Relaxed structures: InGaAs2

One point defect at a time was put into InGaAs2: In-on-Ga antisite; As vacancy. The perfect cell has 32 atoms. Its lattice was held, and the atoms relaxed.

A neutral As vacancy in InGaAs2 (P-4m2), 32-atom cell, relaxed in PBE (GPAW):
{"group": "Fmm2", "cell": {"a": 16.864, "b": 16.864, "c": 11.985}, "sites": [["As", "4a", 0, 0, 0.7578], ["As", "8b", 0.25, 0.25, 0.26], ["As", "8c", 0, 0.2382, 0.2511], ["As", "8d", 0.2471, 0, 0.7526], ["As", "16e", 0.1197, 0.1241, 0.992], ["As", "16e", 0.1244, 0.1267, 0.4902], ["Ga", "8d", 0.1247, 0, 0.8757], ["Ga", "8d", 0.1406, 0, 0.3852], ["Ga", "16e", 0.1219, 0.2488, 0.8717], ["In", "8c", 0, 0.0931, 0.1394], ["In", "8c", 0, 0.1283, 0.6272], ["In", "16e", 0.2467, 0.1272, 0.1211]]}
